La5Mn3In2 (I213)

The starting structure is that of La5Ru3Al2 (I213), with Ru replaced by Mn, and Al replaced by In.

Method
VASP relaxed the atoms and the lattice in PBE, with PBE PAW potentials (Mn_pv, In_d, La), a 520 eV cutoff, Gaussian smearing of 0.1 eV and 4×4×4 k-points along the computed cell's own vectors. The spins are collinear and spin–orbit coupling is left out, so no moment has an orbital part. An atom's moment is the part within a sphere round it, so the atoms' moments needn't add up to the cell's. In a test, such moments on V to Ni lay typically 0.2 to 0.4 μB from measured ordered moments. In a test, a search of spin orders like the one below ended with antiparallel spins for three in four known antiferromagnets, and with parallel ones for seven in eight ferromagnets.

Computing times, on virtual CPUs of a shared Intel Xeon server
Method | k-points | Work | Runs | Total CPU time
PBE (VASP) | 4×4×4 | 1 cell of 20 atoms, relaxed | 6 | 15 h
A total includes any relaxation, mostly from another method's geometry, and further runs for band edges, spin states, other properties or references, whose cells and meshes can differ.

The PBE formation energy is against the pure elements, each relaxed by the same method, and has no fitted corrections. In a test on known compounds, such values lay typically 0.05 eV per atom from measured enthalpies, and over 0.18 in one case of ten. It doesn't show whether the crystal is stable against other compounds.

Structure
The crystal is cubic, I213 (No. 199), with a = 10.347 Å. These and the sites are of the conventional cell, and the computed one has 20 atoms.

Element | Site | Position | Spin moment in PBE (μB)
Mn | 12b | 0, 1/4, 0.8765 | 3.05
In | 8a | 0.3001, 0.3001, 0.3001 | −0.06
La | 12b | 0, 1/4, 0.4346 | −0.18
La | 8a | 0.1074, 0.1074, 0.1074 | −0.25

Results
Net spin moment of the 20-atom cell: PBE gives 14.45 μB
Formation energy: PBE gives 0.019 eV/atom
Volume: PBE gives 27.69 Å³ per atom

In PBE the state given has parallel spins, and no gap or one of under 0.1 eV. Its spins started with sizes of 4 μB on Mn. The crystal was first relaxed from a start with parallel spins, and two other patterns of signs were then tried at that geometry. The first state is the one given. The nearest other had antiparallel spins that don't cancel, with a net moment of 9.46 μB for this cell, and lay 22 meV per atom of Mn above it. An order that wasn't tried may lie lower. The relaxation kept the symmetry of the atoms and their starting spins. Any distortions of under 0.02 Å were then averaged out.